Relaxed structures: Sr3SiO

Shear strain was applied to Sr3SiO between [010] and [001]. The strain is the decrease of the right angle between them, in hundredths of a radian. Only the atoms relaxed in the strained cells.

Sr3SiO (Pnma), +2.25% shear strain between [010] and [001], relaxed in r2SCAN (VASP):
{"group": "P2_1/c", "cell": {"a": 7.131, "b": 7.153, "c": 12.24, "beta": 124.34}, "sites": [["O", "2a", 0, 0, 0], ["O", "2d", 0.5, 0, 0.5], ["Si", "4e", 0.2572, 0.0242, 0.7519], ["Sr", "4e", 0.1903, 0.0094, 0.25], ["Sr", "4e", 0.2503, 0.7199, 0.0307], ["Sr", "4e", 0.3124, 0.2194, 0.0314]]}

Sr3SiO (Pnma), +2.25% shear strain between [010] and [001], relaxed in PBEsol (VASP):
{"group": "P2_1/c", "cell": {"a": 7.059, "b": 7.089, "c": 12.122, "beta": 124.32}, "sites": [["O", "2a", 0, 0, 0], ["O", "2d", 0.5, 0, 0.5], ["Si", "4e", 0.2581, 0.0261, 0.752], ["Sr", "4e", 0.1887, 0.0099, 0.25], ["Sr", "4e", 0.2505, 0.7194, 0.0316], ["Sr", "4e", 0.3139, 0.2189, 0.0323]]}

Sr3SiO (Pnma), +4.5% shear strain between [010] and [001], relaxed in r2SCAN (VASP):
{"group": "P2_1/c", "cell": {"a": 7.133, "b": 7.153, "c": 12.109, "beta": 123.47}, "sites": [["O", "2a", 0, 0, 0], ["O", "2d", 0.5, 0, 0.5], ["Si", "4e", 0.2594, 0.0238, 0.7539], ["Sr", "4e", 0.1891, 0.0095, 0.2499], ["Sr", "4e", 0.2516, 0.7211, 0.031], ["Sr", "4e", 0.3128, 0.2201, 0.0323]]}

Sr3SiO (Pnma), +4.5% shear strain between [010] and [001], relaxed in PBEsol (VASP):
{"group": "P2_1/c", "cell": {"a": 7.06, "b": 7.089, "c": 11.992, "beta": 123.45}, "sites": [["O", "2a", 0, 0, 0], ["O", "2d", 0.5, 0, 0.5], ["Si", "4e", 0.2605, 0.0256, 0.7542], ["Sr", "4e", 0.1876, 0.0101, 0.25], ["Sr", "4e", 0.2517, 0.7205, 0.0318], ["Sr", "4e", 0.3143, 0.2195, 0.0331]]}

Sr3SiO (Pnma), +6.75% shear strain between [010] and [001], relaxed in r2SCAN (VASP):
{"group": "P2_1/c", "cell": {"a": 7.135, "b": 7.153, "c": 11.978, "beta": 122.6}, "sites": [["O", "2a", 0, 0, 0], ["O", "2d", 0.5, 0, 0.5], ["Si", "4e", 0.2619, 0.0232, 0.7561], ["Sr", "4e", 0.187, 0.0097, 0.2499], ["Sr", "4e", 0.2539, 0.7227, 0.0317], ["Sr", "4e", 0.3132, 0.2212, 0.0335]]}

Sr3SiO (Pnma), +6.75% shear strain between [010] and [001], relaxed in PBEsol (VASP):
{"group": "P2_1/c", "cell": {"a": 7.063, "b": 7.089, "c": 11.863, "beta": 122.58}, "sites": [["O", "2a", 0, 0, 0], ["O", "2d", 0.5, 0, 0.5], ["Si", "4e", 0.2633, 0.025, 0.7566], ["Sr", "4e", 0.186, 0.0103, 0.25], ["Sr", "4e", 0.2536, 0.722, 0.0324], ["Sr", "4e", 0.3146, 0.2205, 0.0341]]}
